Relaxed structures: Ti2VMo5

One point defect at a time was put into Ti2VMo5: V vacancy; Mo-on-V antisite; Ti-on-Mo antisite (next to 8 Mo). The perfect cell has 32 atoms. Its lattice was held, and the atoms relaxed.

Ti2VMo5 (I4/mmm), relaxed in r2SCAN+D3(BJ)-ATM:
{"group": "I4/mmm", "cell": {"a": 6.239, "c": 6.215}, "sites": [["Mo", "2b", 0, 0, 0.5], ["Mo", "8f", 0.25, 0.25, 0.25], ["Ti", "4c", 0, 0.5, 0], ["V", "2a", 0, 0, 0]]}

A neutral V vacancy in Ti2VMo5 (I4/mmm), 32-atom cell, relaxed in r2SCAN:
{"group": "I4/mmm", "cell": {"a": 8.847, "c": 12.469}, "sites": [["Mo", "4c", 0, 0.5, 0], ["Mo", "4e", 0, 0, 0.2525], ["Mo", "16n", 0, 0.242, 0.1219], ["Mo", "16n", 0, 0.2541, 0.3731], ["Ti", "8f", 0.25, 0.25, 0.25], ["Ti", "8h", 0.2448, 0.2448, 0.5], ["V", "2b", 0, 0, 0.5], ["V", "4d", 0, 0.5, 0.25]]}

A neutral V vacancy in Ti2VMo5 (I4/mmm), 32-atom cell, relaxed in PBEsol:
{"group": "I4/mmm", "cell": {"a": 8.777, "c": 12.382}, "sites": [["Mo", "4c", 0, 0.5, 0], ["Mo", "4e", 0, 0, 0.2521], ["Mo", "16n", 0, 0.2436, 0.1226], ["Mo", "16n", 0, 0.2535, 0.3734], ["Ti", "8f", 0.25, 0.25, 0.25], ["Ti", "8h", 0.2459, 0.2459, 0.5], ["V", "2b", 0, 0, 0.5], ["V", "4d", 0, 0.5, 0.25]]}

A neutral V vacancy in Ti2VMo5 (I4/mmm), 32-atom cell, relaxed in r2SCAN+D3(BJ)-ATM:
{"group": "I4/mmm", "cell": {"a": 8.824, "c": 12.43}, "sites": [["Mo", "4c", 0, 0.5, 0], ["Mo", "4e", 0, 0, 0.2524], ["Mo", "16n", 0, 0.2418, 0.1218], ["Mo", "16n", 0, 0.2542, 0.373], ["Ti", "8f", 0.25, 0.25, 0.25], ["Ti", "8h", 0.2448, 0.2448, 0.5], ["V", "2b", 0, 0, 0.5], ["V", "4d", 0, 0.5, 0.25]]}

A neutral Mo-on-V antisite in Ti2VMo5 (I4/mmm), 32-atom cell, relaxed in r2SCAN:
{"group": "I4/mmm", "cell": {"a": 8.847, "c": 12.469}, "sites": [["Mo", "2a", 0, 0, 0], ["Mo", "4c", 0, 0.5, 0], ["Mo", "4e", 0, 0, 0.2518], ["Mo", "16n", 0, 0.2501, 0.3749], ["Mo", "16n", 0, 0.2509, 0.1255], ["Ti", "8f", 0.25, 0.25, 0.25], ["Ti", "8h", 0.2487, 0.2487, 0.5], ["V", "2b", 0, 0, 0.5], ["V", "4d", 0, 0.5, 0.25]]}

A neutral Mo-on-V antisite in Ti2VMo5 (I4/mmm), 32-atom cell, relaxed in PBEsol:
{"group": "I4/mmm", "cell": {"a": 8.777, "c": 12.382}, "sites": [["Mo", "2a", 0, 0, 0], ["Mo", "4c", 0, 0.5, 0], ["Mo", "4e", 0, 0, 0.2516], ["Mo", "16n", 0, 0.2501, 0.375], ["Mo", "16n", 0, 0.2511, 0.1256], ["Ti", "8f", 0.25, 0.25, 0.25], ["Ti", "8h", 0.2489, 0.2489, 0.5], ["V", "2b", 0, 0, 0.5], ["V", "4d", 0, 0.5, 0.25]]}

A neutral Mo-on-V antisite in Ti2VMo5 (I4/mmm), 32-atom cell, relaxed in r2SCAN+D3(BJ)-ATM:
{"group": "I4/mmm", "cell": {"a": 8.824, "c": 12.43}, "sites": [["Mo", "2a", 0, 0, 0], ["Mo", "4c", 0, 0.5, 0], ["Mo", "4e", 0, 0, 0.2518], ["Mo", "16n", 0, 0.2501, 0.375], ["Mo", "16n", 0, 0.2509, 0.1256], ["Ti", "8f", 0.25, 0.25, 0.25], ["Ti", "8h", 0.2488, 0.2488, 0.5], ["V", "2b", 0, 0, 0.5], ["V", "4d", 0, 0.5, 0.25]]}

A neutral Ti-on-Mo antisite (next to 8 Mo) in Ti2VMo5 (I4/mmm), 32-atom cell, relaxed in r2SCAN:
{"group": "I4/mmm", "cell": {"a": 8.847, "c": 12.469}, "sites": [["Mo", "2a", 0, 0, 0], ["Mo", "4d", 0, 0.5, 0.25], ["Mo", "16n", 0, 0.2488, 0.1243], ["Mo", "16n", 0, 0.2531, 0.3735], ["Ti", "2b", 0, 0, 0.5], ["Ti", "8f", 0.25, 0.25, 0.25], ["Ti", "8h", 0.2478, 0.2478, 0.5], ["V", "4c", 0, 0.5, 0], ["V", "4e", 0, 0, 0.2528]]}

A neutral Ti-on-Mo antisite (next to 8 Mo) in Ti2VMo5 (I4/mmm), 32-atom cell, relaxed in PBEsol:
{"group": "I4/mmm", "cell": {"a": 8.777, "c": 12.382}, "sites": [["Mo", "2a", 0, 0, 0], ["Mo", "4d", 0, 0.5, 0.25], ["Mo", "16n", 0, 0.249, 0.1244], ["Mo", "16n", 0, 0.2523, 0.3739], ["Ti", "2b", 0, 0, 0.5], ["Ti", "8f", 0.25, 0.25, 0.25], ["Ti", "8h", 0.2483, 0.2483, 0.5], ["V", "4c", 0, 0.5, 0], ["V", "4e", 0, 0, 0.2522]]}

A neutral Ti-on-Mo antisite (next to 8 Mo) in Ti2VMo5 (I4/mmm), 32-atom cell, relaxed in r2SCAN+D3(BJ)-ATM:
{"group": "I4/mmm", "cell": {"a": 8.824, "c": 12.43}, "sites": [["Mo", "2a", 0, 0, 0], ["Mo", "4d", 0, 0.5, 0.25], ["Mo", "16n", 0, 0.2489, 0.1242], ["Mo", "16n", 0, 0.253, 0.3735], ["Ti", "2b", 0, 0, 0.5], ["Ti", "8f", 0.25, 0.25, 0.25], ["Ti", "8h", 0.2478, 0.2478, 0.5], ["V", "4c", 0, 0.5, 0], ["V", "4e", 0, 0, 0.2528]]}
